Trigonal CdHg2Be2Te5 from first principles

This crystal was modelled from CdHg2Zn2S5 (R3m; itself made from ZnS by substitution) by replacing S by Te, then replacing Zn by Be.

Method
We optimised the atoms and lattice with plane-wave r2SCAN in our DFT code, keeping the symmetry. We then ran the hybrid HSE06 (VASP) on the result. For comparison we relaxed it with PBEsol (our DFT code).

Computing times, on virtual CPUs of a shared AMD EPYC server
Method | k-points | One run
r2SCAN (our DFT code) | 8×8×8 | 3.6 min on 2 CPUs
PBEsol (our DFT code) | 8×8×8 | 2.8 min on 1 CPU
r2SCAN+SOC (our DFT code) | 8×8×8 | 4.2 min on 6 CPUs
HSE06 (VASP) | 4×4×4 | not given
One run is the wall time to compute the 10-atom cell from scratch, at fixed geometry with those k-points, plus any analysis of its bands, orbitals and charges, which differs between methods.

Spin-orbit coupling is left out of the properties listed below, though the crystal holds Hg and Te.

Structure
The crystal is trigonal (R3m). Its primitive cell in fractional coordinates:
a, b, c = 4.359, 4.359, 18.48 Å; α, β, γ = 90°, 96.77°, 120°
Te 0.6135 0.3068 0.9203
Te 0.8314 0.9157 0.7471
Te 0.0502 0.5251 0.5753
Te 0.5706 0.7853 0.3558
Te 0.0918 0.0459 0.1377
Be 0.5249 0.2625 0.7874
Be 0.7426 0.8713 0.6139
Cd 0.9903 0.9951 0.9854
Hg 0.9484 0.4742 0.4227
Hg 0.4696 0.7348 0.2044

Stability
At 0 K, r2SCAN finds no imaginary vibration at the zone centre, though the machine-learned potential PET-OMAD-S finds a vibration that is very soft or unstable.

Properties
Property | Method and value
Band gap (eV) | r2SCAN gives 0.50, HSE06 gives 0.89, PBEsol gives 0.16
Formation energy (eV/atom) | r2SCAN gives −0.285, PBEsol gives −0.185
Volume per atom (Å³) | r2SCAN gives 30.13, PBEsol gives 29.25
Highest TO phonon at Γ (cm⁻¹) | r2SCAN gives 477, PBEsol gives 476

In r2SCAN the gap is direct; the valence edge is mainly Te p; the conduction edge is mainly Hg s and Te s.